Crystal record: Hf2Ti2Se5Te3 (Pm)

The starting structure is that of HfSe2 (P-3m1), with 3/8 of the Se replaced by Te and 1/2 of the Hf replaced by Ti in one ordered arrangement.

How was it computed?
We optimised the atoms and lattice with plane-wave r2SCAN+D3(BJ) in our DFT code, keeping the symmetry. We then ran the hybrid HSE06+D3(BJ) (our DFT code) and optPBE-vdW (VASP) on the result. For comparison we relaxed it with rVV10 (our DFT code).

Computing times, on virtual CPUs of a shared AMD EPYC server
Method | k-points | One run
r2SCAN+D3(BJ) (our DFT code) | 5×9×3 | 2.4 min on 2 CPUs
r2SCAN+D3(BJ) (VASP) | 5×9×3 | not given
rVV10 (our DFT code) | 5×9×3 | 94 s on 2 CPUs
optPBE-vdW (VASP) | 5×9×3 | not given
r2SCAN (our DFT code) | 5×9×3 | 1.9 min on 2 CPUs
HSE06+D3(BJ) (our DFT code) | 5×9×3 | 4.2 min on 12 CPUs
One run is the wall time to compute the 12-atom cell from scratch, at fixed geometry with those k-points, plus any analysis of its bands, orbitals and charges, which differs between methods.

HSE06+D3(BJ) tends to make a metal's bands too wide and its moments too large, so a GGA is often nearer to measurement. optPBE-vdW is a nonlocal van der Waals functional whose exchange was fitted to molecular dimers. The density of states is a broadened average over interpolated bands, and can be 20% or more from the value at the Fermi level itself.

Where are the atoms?
The crystal is monoclinic (Pm). Its primitive cell in fractional coordinates:
a, b, c = 6.461, 3.725, 12.932 Å; α, β, γ = 90°, 90.9°, 90°
Ti 0.992 0.5 0.7436
Ti 0.99 0 0.5137
Se 0.767 0 0.8245
Se 0.2249 0 0.6709
Se 0.7625 0.5 0.5847
Se 0.2412 0 0.166
Se 0.7579 0.5 0.0781
Te 0.2796 0.5 0.9081
Te 0.2614 0.5 0.429
Te 0.7266 0 0.3395
Hf 0.9921 0 0.9951
Hf 0.0048 0.5 0.2468

What does the calculation predict?
Property | r2SCAN+D3(BJ) | HSE06+D3(BJ) | rVV10 | optPBE-vdW
Formation energy (eV/atom) | −1.210 | n/a | −0.983 | n/a
Volume per atom (Å³) | 25.93 | n/a | 26.46 | n/a
Density of states within 0.4 eV of E_F (states/eV per atom) | 0.32 | 0.21 | 0.41 | 0.38

It has no band gap in r2SCAN+D3(BJ). It has none in HSE06+D3(BJ) either.